Crystal record: NbPtSe3Te (Cm)

This crystal was built from TaPtSe3Te (Cm; itself made from PtSe2 by substitution) by replacing Ta by Nb.

Method
We optimised the atoms and lattice with plane-wave r2SCAN+D3(BJ) in VASP, keeping the symmetry. We then ran the hybrid HSE06+D3(BJ) (VASP) on the result. For comparison we relaxed it with rev-vdW-DF2 (VASP).

Computing times, on virtual CPUs of a shared Intel Xeon server
Method | k-points | One run
r2SCAN+D3(BJ) (VASP) | 11×7×11 | not given
rev-vdW-DF2 (VASP) | 11×7×11 | not given
SCAN+rVV10 (VASP) | 11×7×11 | not given
HSE06+D3(BJ) (VASP) | 10×6×10 | not given
PBEsol+DMFT (w2dynamics) | 10×6×10 | 14 min on 8 CPUs
One run is the wall time to compute the 6-atom cell from scratch, at fixed geometry with those k-points, plus any analysis of its bands, orbitals and charges, which differs between methods. HSE06+D3(BJ) (VASP) takes its exact exchange from every second k-point along each axis. DMFT's k-points and times are for primitive cells, which can have fewer atoms, and one run covers its bands and all the iterations of its loop.

HSE06+D3(BJ) tends to make a metal's bands too wide and its moments too large, so a GGA is often nearer to measurement. The density of states is a broadened average over interpolated bands, and can be 20% or more from the value at the Fermi level itself.

Structure
data_NbPtSe3Te
_symmetry_space_group_name_H-M 'Cm'
_symmetry_Int_Tables_number 8
_cell_length_a 13.925
_cell_length_b 3.634
_cell_length_c 6.169
_cell_angle_alpha 90
_cell_angle_beta 116.05
_cell_angle_gamma 90
loop_
_atom_site_label
_atom_site_fract_x
_atom_site_fract_y
_atom_site_fract_z
Se1 0.355 0 0.6881
Se2 0.136 0 0.8123
Se3 0.8985 0 0.2374
Te1 0.6192 0 0.2916
Nb1 0.9892 0 0.9298
Pt1 0.502 0 0.5408

Properties
Formation energy (eV/atom): r2SCAN+D3(BJ) gives −0.551, rev-vdW-DF2 gives −0.480
Volume per atom (Å³): r2SCAN+D3(BJ) gives 23.37, rev-vdW-DF2 gives 23.23
Density of states at E_F (states/eV per atom): r2SCAN+D3(BJ) gives 0.53, HSE06+D3(BJ) gives 0.39, rev-vdW-DF2 gives 0.58

It has no band gap in r2SCAN+D3(BJ), and the states at the Fermi level are mainly Pt d, Se p and Nb d. It has none in HSE06+D3(BJ) either. Dynamical mean-field theory (PBEsol+DMFT in w2dynamics; U = 3 eV and J = 0.48 eV on Nb d; a static U of 3 eV on Se p and 2 eV on Te p) describes the paramagnet at 600 K. Such results depend on U and J, and some true Mott insulators stay metals. The paramagnet is a Fermi liquid. It has a mass enhancement of 1.1 and no large unscreened d moment.